Computed properties of Rb2InBiCl6 (R3)

Rb2InBiCl6 was built from K2InBiCl6 (R3) by replacing K by Rb.

How was it computed?
Structure relaxed by HSE06 in the program VASP. Relaxed separately: r2SCAN (VASP) and the machine-learned potential MACE-MPA-0.

Computing times, on virtual CPUs of a shared Intel Xeon server
Method | k-points | One run
HSE06 (VASP) | 3×3×3 | 5.8 min on 16 CPUs
r2SCAN (VASP) | 4×4×4 | 4.5 min on 2 CPUs
mBJ (VASP) | 4×4×4 | 12 min on 1 CPU
rMGGAC (VASP) | 4×4×4 | 33 min on 2 CPUs
DD-r2SCANH (VASP) | 2×2×2 | 99 s on 6 CPUs
MACE-MPA-0 | n/a | under 1 s on 1 CPU
One run is the wall time to compute the 10-atom cell from scratch, at fixed geometry with those k-points, plus any analysis of its bands, orbitals and charges, which differs between methods. One run of DD-r2SCANH (VASP) leaves out the run for its permittivity. Semilocal runs correct the energies, forces and stresses of HSE06 (VASP) for a coarse k-mesh, and a single run's time leaves them out.

Spin-orbit coupling is left out of the properties listed below, though the crystal holds Bi. The HSE06 k-mesh is coarse, which can put its gap about 0.05 eV off.

Where are the atoms?
data_Rb2InBiCl6
_symmetry_space_group_name_H-M 'R3'
_symmetry_Int_Tables_number 146
_cell_length_a 7.92
_cell_length_b 7.92
_cell_length_c 20.079
_cell_angle_alpha 90
_cell_angle_beta 90
_cell_angle_gamma 120
loop_
_atom_site_label
_atom_site_fract_x
_atom_site_fract_y
_atom_site_fract_z
Cl1 0.3481 0.082 0.1065
Cl2 0.2811 0.3728 0.284
Rb1 0 0 0.9894
Rb2 0 0 0.4829
In1 0 0 0.206
Bi1 0 0 0.7004

What does the calculation predict?
Band gap (eV): HSE06 gives 2.98, r2SCAN gives 2.33
Formation energy (eV/atom): HSE06 gives −1.446, r2SCAN gives −1.574, MACE-MPA-0 gives −1.523
Volume per atom (Å³): HSE06 gives 36.36, r2SCAN gives 35.05, MACE-MPA-0 gives 37.39
Bulk modulus (GPa): MACE-MPA-0 gives 15
Harmonic-mean electron mass (m_e): r2SCAN gives 1.070
Harmonic-mean hole mass (m_e): r2SCAN gives 0.35

In HSE06 the gap is direct; the valence edge is mainly Cl p and In s. PBEsol in the program VASP disagrees on the harmonic-mean electron mass, giving 0.591 m_e. Local-orbital PBEsol in the program SIESTA disagrees on the harmonic-mean electron mass, giving 0.616 m_e.

What is known of its stability?
At 0 K, MACE-MPA-0 finds no imaginary vibration in a supercell of 80 atoms.